Computed properties of Sc2InAl2N5 (Immm)

The starting structure is that of ScN (Fm-3m), with 2/5 of the Sc replaced by Al and 1/5 of the Sc replaced by In in one ordered arrangement.

Method
We optimised the atoms and lattice with plane-wave PBEsol in VASP, keeping the symmetry. We then ran r2SCAN+rVV10 (VASP) and all-electron PW91 (FLEUR) on the result. For comparison we relaxed it with the machine-learned potential SevenNet-l3i5.

Computing times, on virtual CPUs of a shared server
Method | k-points | One run
PBEsol (VASP) | 8×8×8 | not given
PW91 (FLEUR) | 8×8×8 | 3.5 min on 6 CPUs
r2SCAN+rVV10 (VASP) | 8×8×8 | not given
SevenNet-l3i5 | n/a | under 1 s on 1 CPU
One run is the wall time to compute the 10-atom cell from scratch, at fixed geometry with those k-points, plus any analysis of its bands, orbitals and charges, which differs between methods.

A machine-learned potential finds that this structure, once disturbed, distorts and gains at least 15 meV per atom.

Properties
Property | Method and value
Band gap (eV) | PBEsol gives 1.33, r2SCAN+rVV10 gives 1.83, PW91 gives 1.44
Formation energy (eV/atom) | PBEsol gives −1.203, SevenNet-l3i5 gives −1.059
Volume per atom (Å³) | PBEsol gives 10.47, SevenNet-l3i5 gives 10.84
Harmonic-mean electron mass (m_e) | PW91 gives 0.641
Highest TO phonon at Γ (cm⁻¹) | PBEsol gives 718, SevenNet-l3i5 gives 707

In PBEsol the gap is indirect; the valence edge is mainly N p; the conduction edge is mainly Sc d.

Stability
At 0 K, PBEsol finds it unstable, with imaginary vibration at the zone centre (down to 120i cm⁻¹).

Structure
The crystal is orthorhombic (Immm). Its primitive cell in extended XYZ format, in Å:
10
Lattice="-3.0886 0 0 0 4.4207 0 1.5443 -2.2103 -7.6718" pbc="T T T"
N 0 2.21 0
N 0 2.21 -6.066
N -1.544 0 -4.731
N 0 2.21 -2.941
N -1.544 0 -1.606
Al 0 0 -6.115
Al -1.544 2.21 -1.557
Sc -1.544 2.21 -4.61
Sc 0 0 -3.062
In 0 0 0

Sc has 6 N at 2.12 to 2.27 Å; Al has 6 N at 2.07 to 2.21 Å; In has 6 N at 2.21 to 2.23 Å.